Crystal record: CdMn3Te4 (P-3m1)

The starting structure is that of MnTe (P6_3/mmc), with 1/4 of the Mn replaced by Cd in one ordered arrangement.

Method
Structure relaxed by PBE in a DFT program. Also run on that structure: r2SCAN. Relaxed separately: the machine-learned potential PET-OMat-S.

Computing times, on virtual CPUs of a shared Intel Xeon (Granite Rapids) server
Method | k-points | One run
PBE | 10×10×3 | 78 s on 4 CPUs
r2SCAN | 10×10×3 | 2.4 min on 2 CPUs
PET-OMat-S | n/a | under 1 s on 1 CPU
One run is the wall time to compute the 8-atom cell from scratch, at fixed geometry with those k-points, plus any analysis of its bands, orbitals and charges, which differs between methods.

The density of states is a broadened average over interpolated bands, and can be 20% or more from the value at the Fermi level itself. The formation energy's elemental references include antiferromagnetic fcc Mn. Bulk CdMn3Te4 was computed with parallel spins. At its relaxed geometry under PBE, the lower of two antiparallel starts ends about 85 meV per magnetic atom lower, so the moment, gap and stability given are not the ground state's.

Structure
{"space_group": "P-3m1 (No. 164)", "abc_angstrom": [4.239, 4.239, 12.709], "angles": [90, 90, 120], "sites": [["Mn", "2c", 0, 0, 0.2334], ["Mn", "1a", 0, 0, 0], ["Cd", "1b", 0, 0, 0.5], ["Te", "2d", 0.6667, 0.3333, 0.1148], ["Te", "2d", 0.3333, 0.6667, 0.354]]}

Properties
Property | Method and value
Formation energy (eV/atom) | PBE gives −0.102, PET-OMat-S gives −0.144
Spin moment per atom (μB) | PBE gives 1.61, r2SCAN gives 1.82
Volume per atom (Å³) | PBE gives 24.72, PET-OMat-S gives 24.83
Bulk modulus (GPa) | PBE gives 49, PET-OMat-S gives 37
Density of states at E_F (states/eV per atom) | PBE gives 0.57, r2SCAN gives 0.38
Shear modulus (GPa) | PBE gives 14, PET-OMat-S gives 12

It has no band gap in PBE, and the states at the Fermi level are mainly Mn d and Te p.

Stability
At 0 K, PBE finds no imaginary vibration at the zone centre.